Computed properties of La2Pd6Ga (C2/m)

This crystal was derived from La2Pt6Ga (C2/m) by replacing Pt by Pd.

Structure relaxed by r2SCAN in the program VASP. Relaxed separately: PBEsol (VASP) and the machine-learned potential MACE-MPA-0.

Computing times, on virtual CPUs of a shared Intel Xeon server
Method | k-points | One run
r2SCAN (VASP) | 6×6×5 | not given
r2SCAN (GPAW) | 6×6×5 | 29 min on 8 CPUs
PBEsol (VASP) | 6×6×5 | not given
rMS-RPBEl (VASP) | 6×6×5 | not given
MACE-MPA-0 | n/a | under 1 s on 1 CPU
One run is the wall time to compute the 9-atom cell from scratch, at fixed geometry with those k-points, plus any analysis of its bands, orbitals and charges, which differs between methods.

The density of states is a broadened average over interpolated bands, and can be 20% or more from the value at the Fermi level itself.

The crystal is monoclinic (C2/m). Its primitive cell in JSON:
{"lattice_angstrom": [[4.9763, -2.86, 0.0036], [4.9763, 2.86, 0.0036], [-1.5173, 0.0, 6.0274]], "species": ["Ga", "La", "La", "Pd", "Pd", "Pd", "Pd", "Pd", "Pd"], "fractional": [[0.0, 0.0, 0.0], [0.3613, 0.3613, 0.1762], [0.6387, 0.6387, 0.8238], [0.1196, 0.1196, 0.6897], [0.8804, 0.8804, 0.3103], [0.8786, 0.3928, 0.3121], [0.1214, 0.6072, 0.6879], [0.6072, 0.1214, 0.6879], [0.3928, 0.8786, 0.3121]]}

Method | Formation energy (eV/atom) | Volume per atom (Å³) | Bulk modulus (GPa) | Density of states within 0.4 eV of E_F (states/eV per atom)
r2SCAN | −0.854 | 19.07 | n/a | 0.37
PBEsol | −0.794 | 18.47 | n/a | 0.38
MACE-MPA-0 | −0.826 | 19.53 | 99 | n/a

It has no band gap in r2SCAN, and the states at the Fermi level are mainly Pd d and Pd p.

At 0 K, MACE-MPA-0 finds no imaginary vibration in a supercell of 72 atoms.